Relaxed structures: YLuO3

Biaxial strain was applied to YLuO3 in the (001) plane. Positive strain is tensile. The atoms and the rest of the lattice relaxed, so that the only stress is the imposed one.

YLuO3 (Pnma), relaxed in r2SCAN:
{"group": "Pnma", "cell": {"a": 5.854, "b": 8.254, "c": 5.576}, "sites": [["Lu", "4a", 0, 0, 0], ["O", "4c", 0.075, 0.75, 0.1464], ["O", "8d", 0.1904, 0.578, 0.6867], ["Y", "4c", 0.0571, 0.25, 0.4789]]}

YLuO3 (Pnma), +1.5% biaxial strain in the (001) plane, relaxed in r2SCAN:
{"group": "Pnma", "cell": {"a": 5.942, "b": 8.378, "c": 5.507}, "sites": [["Lu", "4a", 0, 0, 0], ["O", "4c", 0.0746, 0.75, 0.1464], ["O", "8d", 0.1926, 0.5797, 0.6869], ["Y", "4c", 0.0584, 0.25, 0.4754]]}

YLuO3 (Pnma), +1.5% biaxial strain in the (001) plane, relaxed in PBEsol:
{"group": "Pnma", "cell": {"a": 5.911, "b": 8.344, "c": 5.477}, "sites": [["Lu", "4a", 0, 0, 0], ["O", "4c", 0.0751, 0.75, 0.1476], ["O", "8d", 0.1935, 0.581, 0.6879], ["Y", "4c", 0.0589, 0.25, 0.4742]]}

YLuO3 (Pnma), +3% biaxial strain in the (001) plane, relaxed in r2SCAN:
{"group": "Pnma", "cell": {"a": 6.03, "b": 8.502, "c": 5.439}, "sites": [["Lu", "4a", 0, 0, 0], ["O", "4c", 0.0733, 0.75, 0.1464], ["O", "8d", 0.1946, 0.5813, 0.6871], ["Y", "4c", 0.0597, 0.25, 0.4719]]}

YLuO3 (Pnma), +3% biaxial strain in the (001) plane, relaxed in PBEsol:
{"group": "Pnma", "cell": {"a": 5.998, "b": 8.468, "c": 5.408}, "sites": [["Lu", "4a", 0, 0, 0], ["O", "4c", 0.0738, 0.75, 0.1473], ["O", "8d", 0.1955, 0.5825, 0.688], ["Y", "4c", 0.0601, 0.25, 0.4707]]}

YLuO3 (Pnma), +4.5% biaxial strain in the (001) plane, relaxed in r2SCAN:
{"group": "Pnma", "cell": {"a": 6.117, "b": 8.626, "c": 5.371}, "sites": [["Lu", "4a", 0, 0, 0], ["O", "4c", 0.0711, 0.75, 0.1463], ["O", "8d", 0.1967, 0.5828, 0.6877], ["Y", "4c", 0.0608, 0.25, 0.4681]]}

YLuO3 (Pnma), +4.5% biaxial strain in the (001) plane, relaxed in PBEsol:
{"group": "Pnma", "cell": {"a": 6.085, "b": 8.591, "c": 5.337}, "sites": [["Lu", "4a", 0, 0, 0], ["O", "4c", 0.0714, 0.75, 0.147], ["O", "8d", 0.1974, 0.5839, 0.6883], ["Y", "4c", 0.0614, 0.25, 0.4669]]}

YLuO3 (Pnma), +4.5% biaxial strain in the (001) plane, other dimensions held, relaxed in r2SCAN:
{"group": "Pnma", "cell": {"a": 6.117, "b": 8.626, "c": 5.576}, "sites": [["Lu", "4a", 0, 0, 0], ["O", "4c", 0.0743, 0.75, 0.1491], ["O", "8d", 0.1958, 0.5816, 0.6911], ["Y", "4c", 0.0523, 0.25, 0.4729]]}

YLuO3 (Pnma), +4.5% biaxial strain in the (001) plane, other dimensions held, relaxed in PBEsol:
{"group": "Pnma", "cell": {"a": 6.085, "b": 8.591, "c": 5.546}, "sites": [["Lu", "4a", 0, 0, 0], ["O", "4c", 0.0746, 0.75, 0.1503], ["O", "8d", 0.1972, 0.5829, 0.6925], ["Y", "4c", 0.0527, 0.25, 0.4713]]}
